Computed properties of YScZr6Cu4 (I4mm)

YScZr6Cu4 was derived from ScZr3Cu2 (P4mm) by replacing 50% of the Sc by Y in an ordered pattern.

The DFT code relaxed the cell in r2SCAN, with the DFT code's soft PAW datasets, plane waves to 500 eV, Gaussian smearing of 0.1 eV. A copy was also relaxed with the hybrid HSE06 and PBEsol.

Computing times, on virtual CPUs of a shared AMD EPYC server
Method | k-points | One run
r2SCAN | 7×7×7 | 2.9 min on 1 CPU
PBEsol | 7×7×7 | 1.9 min on 1 CPU
r2SCAN+D3(BJ) | 7×7×7 | 1.9 min on 1 CPU
HSE06 | 7×7×7 | 96 s on 16 CPUs
One run is the wall time to compute the 12-atom cell from scratch, at fixed geometry with those k-points, plus any analysis of its bands, orbitals and charges, which differs between methods.

HSE06 tends to make a metal's bands too wide and its moments too large, so a GGA is often nearer to measurement. The density of states is a broadened average over interpolated bands, and can be 20% or more from the value at the Fermi level itself.

The crystal is tetragonal (I4mm). Its primitive cell in fractional coordinates:
a, b, c = 4.569, 4.569, 11.879 Å; α, β, γ = 101.09°, 101.09°, 90°
Y 0.001 0.001 0.002
Sc 0.5006 0.5006 0.0012
Cu 0.3225 0.3225 0.645
Cu 0.8229 0.8229 0.6457
Cu 0.0837 0.5837 0.1673
Cu 0.5837 0.0837 0.1673
Zr 0.1562 0.1562 0.3124
Zr 0.6549 0.6549 0.3099
Zr 0.248 0.748 0.496
Zr 0.748 0.248 0.496
Zr 0.3979 0.8979 0.7958
Zr 0.8979 0.3979 0.7958

Formation energy (eV/atom): r2SCAN gives −0.104, HSE06 gives −0.092, PBEsol gives −0.113
Volume per atom (Å³): r2SCAN gives 19.88, HSE06 gives 20.11, PBEsol gives 19.20
Bulk modulus (GPa): r2SCAN gives 96, HSE06 gives 93, PBEsol gives 101
Density of states within 0.4 eV of E_F (states/eV per atom): r2SCAN gives 0.88, HSE06 gives 0.68, PBEsol gives 0.87
Shear modulus (GPa): r2SCAN gives 41, HSE06 gives 45, PBEsol gives 44

It has no band gap in r2SCAN. It has none in HSE06 either.

At 0 K, PBEsol finds no imaginary vibration at the zone centre. Its r2SCAN energy of mixing from ScZr3Cu2 and YZr3Cu2 in the P4mm structure is +6 meV/atom.